Relaxed structures: SiO2

In SiO2 at 8 GPa, every Si atom was replaced by Ge or Sn. Each began in the structure of SiO2, and the atoms and the lattice relaxed at 8 GPa within its symmetry.

GeO2 (P42/mnm), at 8 GPa, relaxed in PBE+D3(BJ) (VASP):
{"group": "P4_2/mnm", "cell": {"a": 4.389, "c": 2.884}, "sites": [["Ge", "2a", 0, 0, 0], ["O", "4f", 0.1948, 0.8052, 0.5]]}

SnO2 (P42/mnm), at 8 GPa, relaxed in PBE+D3(BJ) (VASP):
{"group": "P4_2/mnm", "cell": {"a": 4.719, "c": 3.211}, "sites": [["O", "4f", 0.1944, 0.8056, 0.5], ["Sn", "2a", 0, 0, 0]]}
